Relaxed structures: WMo3S4Te4

In WMo3S4Te4, one S atom in 16 (next to 3 Mo) was replaced by Se, Br or Bi. All runs used one cell of 48 atoms, in which the atoms and the lattice relaxed.

WMo3S4Te4 (P-6m2), relaxed in vdW-DF3-opt1 (Quantum ESPRESSO):
{"group": "P-6m2", "cell": {"a": 3.334, "c": 26.406}, "sites": [["Mo", "1b", 0, 0, 0.5], ["Mo", "2h", "1/3", "2/3", 0.2509], ["S", "2h", "1/3", "2/3", 0.0575], ["S", "2h", "1/3", "2/3", 0.4428], ["Te", "2g", 0, 0, 0.179], ["Te", "2g", 0, 0, 0.3228], ["W", "1a", 0, 0, 0]]}

Se substituting for S (next to 3 Mo) in WMo3S4Te4 (P-6m2), 1 in 16, relaxed in r2SCAN+rVV10 (our DFT code):
{"group": "P3m1", "cell": {"a": 6.687, "c": 26.793}, "sites": [["Mo", "1a", 0, 0, 0.2498], ["Mo", "1a", 0, 0, 0.7498], ["Mo", "1b", "1/3", "2/3", 0.5011], ["Mo", "3d", 0.0005, 0.5003, 0.2497], ["Mo", "3d", 0.3372, 0.1686, 0.5011], ["Mo", "3d", 0.5001, 0.0001, 0.7498], ["S", "1a", 0, 0, 0.0562], ["S", "1a", 0, 0, 0.5562], ["S", "1a", 0, 0, 0.9435], ["S", "3d", 0, 0.5, 0.9435], ["S", "3d", 0.0006, 0.5003, 0.5576], ["S", "3d", 0.5, 0, 0.0562], ["S", "3d", 0.5001, 0.0003, 0.4449], ["Se", "1a", 0, 0, 0.4393], ["Te", "1b", "1/3", "2/3", 0.1797], ["Te", "1b", "1/3", "2/3", 0.3199], ["Te", "1b", "1/3", "2/3", 0.6799], ["Te", "1b", "1/3", "2/3", 0.8197], ["Te", "3d", 0.3333, 0.1666, 0.1799], ["Te", "3d", 0.3333, 0.1666, 0.6799], ["Te", "3d", 0.3333, 0.1667, 0.8197], ["Te", "3d", 0.3339, 0.1669, 0.3195], ["W", "1b", "1/3", "2/3", 0.9999], ["W", "3d", 0.3333, 0.1667, 0.9999]]}

Se substituting for S (next to 3 Mo) in WMo3S4Te4 (P-6m2), 1 in 16, relaxed in rVV10 (our DFT code):
{"group": "P3m1", "cell": {"a": 6.789, "c": 26.819}, "sites": [["Mo", "1a", 0, 0, 0.2498], ["Mo", "1a", 0, 0, 0.7498], ["Mo", "1b", "1/3", "2/3", 0.5012], ["Mo", "3d", 0.0007, 0.5004, 0.2497], ["Mo", "3d", 0.3376, 0.1688, 0.5013], ["Mo", "3d", 0.5001, 0.0002, 0.7498], ["S", "1a", 0, 0, 0.0567], ["S", "1a", 0, 0, 0.5568], ["S", "1a", 0, 0, 0.9427], ["S", "3d", 0, 0.5, 0.9427], ["S", "3d", 0.0007, 0.5004, 0.5583], ["S", "3d", 0.5, 0, 0.0567], ["S", "3d", 0.5001, 0.0003, 0.4444], ["Se", "1a", 0, 0, 0.4385], ["Te", "1b", "1/3", "2/3", 0.1785], ["Te", "1b", "1/3", "2/3", 0.321], ["Te", "1b", "1/3", "2/3", 0.6788], ["Te", "1b", "1/3", "2/3", 0.8208], ["Te", "3d", 0.3332, 0.1666, 0.6787], ["Te", "3d", 0.3332, 0.1666, 0.1788], ["Te", "3d", 0.3333, 0.1667, 0.8209], ["Te", "3d", 0.334, 0.167, 0.3206], ["W", "1b", "1/3", "2/3", 0.9997], ["W", "3d", 0.3333, 0.1667, 0.9997]]}

Se substituting for S (next to 3 Mo) in WMo3S4Te4 (P-6m2), 1 in 16, relaxed in vdW-DF3-opt1 (Quantum ESPRESSO):
{"group": "P3m1", "cell": {"a": 6.676, "c": 26.458}, "sites": [["Mo", "1a", 0, 0, 0.25], ["Mo", "1a", 0, 0, 0.7496], ["Mo", "1b", "1/3", "2/3", 0.5011], ["Mo", "3d", 0.0007, 0.5004, 0.2499], ["Mo", "3d", 0.3373, 0.1686, 0.5013], ["Mo", "3d", 0.5001, 0.0002, 0.7496], ["S", "1a", 0, 0, 0.0572], ["S", "1a", 0, 0, 0.5571], ["S", "1a", 0, 0, 0.9424], ["S", "3d", 0, 0.5, 0.9424], ["S", "3d", 0.0007, 0.5003, 0.5585], ["S", "3d", 0.5, 0, 0.0572], ["S", "3d", 0.5001, 0.0003, 0.4441], ["Se", "1a", 0, 0, 0.4384], ["Te", "1b", "1/3", "2/3", 0.1782], ["Te", "1b", "1/3", "2/3", 0.3218], ["Te", "1b", "1/3", "2/3", 0.678], ["Te", "1b", "1/3", "2/3", 0.8212], ["Te", "3d", 0.3332, 0.1666, 0.1784], ["Te", "3d", 0.3332, 0.1666, 0.6779], ["Te", "3d", 0.3333, 0.1667, 0.8212], ["Te", "3d", 0.334, 0.167, 0.3215], ["W", "1b", "1/3", "2/3", 0.9998], ["W", "3d", 0.3333, 0.1667, 0.9998]]}

Br substituting for S (next to 3 Mo) in WMo3S4Te4 (P-6m2), 1 in 16, spin-polarized, relaxed in r2SCAN+rVV10 (our DFT code):
{"group": "P3m1", "cell": {"a": 6.708, "c": 26.791}, "sites": [["Br", "1a", 0, 0, 0.4371], ["Mo", "1a", 0, 0, 0.2494], ["Mo", "1a", 0, 0, 0.7499], ["Mo", "1b", "1/3", "2/3", 0.5025], ["Mo", "3d", 0.0008, 0.5004, 0.2493], ["Mo", "3d", 0.3445, 0.1723, 0.502], ["Mo", "3d", 0.5001, 0.0002, 0.7498], ["S", "1a", 0, 0, 0.0557], ["S", "1a", 0, 0, 0.5549], ["S", "1a", 0, 0, 0.9433], ["S", "3d", 0, 0.5, 0.9433], ["S", "3d", 0.0001, 0.5, 0.4466], ["S", "3d", 0.5, 0, 0.0557], ["S", "3d", 0.501, 0.002, 0.5584], ["Te", "1b", "1/3", "2/3", 0.1794], ["Te", "1b", "1/3", "2/3", 0.3194], ["Te", "1b", "1/3", "2/3", 0.6802], ["Te", "1b", "1/3", "2/3", 0.8195], ["Te", "3d", 0.3331, 0.1666, 0.6801], ["Te", "3d", 0.3333, 0.1667, 0.1796], ["Te", "3d", 0.3334, 0.1667, 0.8196], ["Te", "3d", 0.3341, 0.1671, 0.3189], ["W", "1b", "1/3", "2/3", 0.9996], ["W", "3d", 0.3333, 0.1667, 0.9996]]}

Br substituting for S (next to 3 Mo) in WMo3S4Te4 (P-6m2), 1 in 16, spin-polarized, relaxed in rVV10 (our DFT code):
{"group": "P3m1", "cell": {"a": 6.81, "c": 26.814}, "sites": [["Br", "1a", 0, 0, 0.4359], ["Mo", "1a", 0, 0, 0.2495], ["Mo", "1a", 0, 0, 0.7499], ["Mo", "1b", "1/3", "2/3", 0.5024], ["Mo", "3d", 0.0012, 0.5006, 0.2494], ["Mo", "3d", 0.3451, 0.1725, 0.5021], ["Mo", "3d", 0.5001, 0.0002, 0.7498], ["S", "1a", 0, 0, 0.0564], ["S", "1a", 0, 0, 0.5554], ["S", "1a", 0, 0, 0.9427], ["S", "3d", 0, 0.5, 0.9427], ["S", "3d", 0.5, 0, 0.0564], ["S", "3d", 0.5001, 0.0001, 0.4459], ["S", "3d", 0.5009, 0.0018, 0.5592], ["Te", "1b", "1/3", "2/3", 0.1783], ["Te", "1b", "1/3", "2/3", 0.3207], ["Te", "1b", "1/3", "2/3", 0.679], ["Te", "1b", "1/3", "2/3", 0.8207], ["Te", "3d", 0.3331, 0.1666, 0.6789], ["Te", "3d", 0.3333, 0.1667, 0.1786], ["Te", "3d", 0.3334, 0.1667, 0.8207], ["Te", "3d", 0.3343, 0.1672, 0.32], ["W", "1b", "1/3", "2/3", 0.9996], ["W", "3d", 0.3333, 0.1667, 0.9996]]}

Bi substituting for S (next to 3 Mo) in WMo3S4Te4 (P-6m2), 1 in 16, spin-polarized, relaxed in r2SCAN+rVV10 (our DFT code):
{"group": "P3m1", "cell": {"a": 6.705, "c": 26.891}, "sites": [["Bi", "1a", 0, 0, 0.4319], ["Mo", "1a", 0, 0, 0.2478], ["Mo", "1a", 0, 0, 0.7496], ["Mo", "1b", "1/3", "2/3", 0.5055], ["Mo", "3d", 0.0023, 0.5011, 0.2472], ["Mo", "3d", 0.3431, 0.1716, 0.5072], ["Mo", "3d", 0.5002, 0.0004, 0.7496], ["S", "1a", 0, 0, 0.0545], ["S", "1a", 0, 0, 0.5584], ["S", "1a", 0, 0, 0.9425], ["S", "3d", 0, 0.5, 0.9425], ["S", "3d", 0.0053, 0.5027, 0.562], ["S", "3d", 0.5, 0.0001, 0.0545], ["S", "3d", 0.5006, 0.0012, 0.4504], ["Te", "1b", "1/3", "2/3", 0.1773], ["Te", "1b", "1/3", "2/3", 0.3178], ["Te", "1b", "1/3", "2/3", 0.6801], ["Te", "1b", "1/3", "2/3", 0.8191], ["Te", "3d", 0.3329, 0.1664, 0.178], ["Te", "3d", 0.3331, 0.1666, 0.6798], ["Te", "3d", 0.3333, 0.1667, 0.8192], ["Te", "3d", 0.3357, 0.1678, 0.3168], ["W", "1b", "1/3", "2/3", 0.9985], ["W", "3d", 0.3333, 0.1667, 0.9985]]}

Bi substituting for S (next to 3 Mo) in WMo3S4Te4 (P-6m2), 1 in 16, spin-polarized, relaxed in rVV10 (our DFT code):
{"group": "P3m1", "cell": {"a": 6.806, "c": 26.975}, "sites": [["Bi", "1a", 0, 0, 0.4308], ["Mo", "1a", 0, 0, 0.2475], ["Mo", "1a", 0, 0, 0.7501], ["Mo", "1b", "1/3", "2/3", 0.5052], ["Mo", "3d", 0.003, 0.5015, 0.2469], ["Mo", "3d", 0.3435, 0.1718, 0.507], ["Mo", "3d", 0.5002, 0.0005, 0.75], ["S", "1a", 0, 0, 0.0552], ["S", "1a", 0, 0, 0.5587], ["S", "1a", 0, 0, 0.942], ["S", "3d", 0, 0.5, 0.942], ["S", "3d", 0.0055, 0.5027, 0.5624], ["S", "3d", 0.5, 0.0001, 0.0552], ["S", "3d", 0.5006, 0.0012, 0.4496], ["Te", "1b", "1/3", "2/3", 0.1758], ["Te", "1b", "1/3", "2/3", 0.3187], ["Te", "1b", "1/3", "2/3", 0.6795], ["Te", "1b", "1/3", "2/3", 0.8205], ["Te", "3d", 0.3329, 0.1664, 0.1767], ["Te", "3d", 0.3331, 0.1666, 0.6792], ["Te", "3d", 0.3333, 0.1666, 0.8207], ["Te", "3d", 0.336, 0.168, 0.3174], ["W", "1b", "1/3", "2/3", 0.9986], ["W", "3d", 0.3333, 0.1667, 0.9986]]}
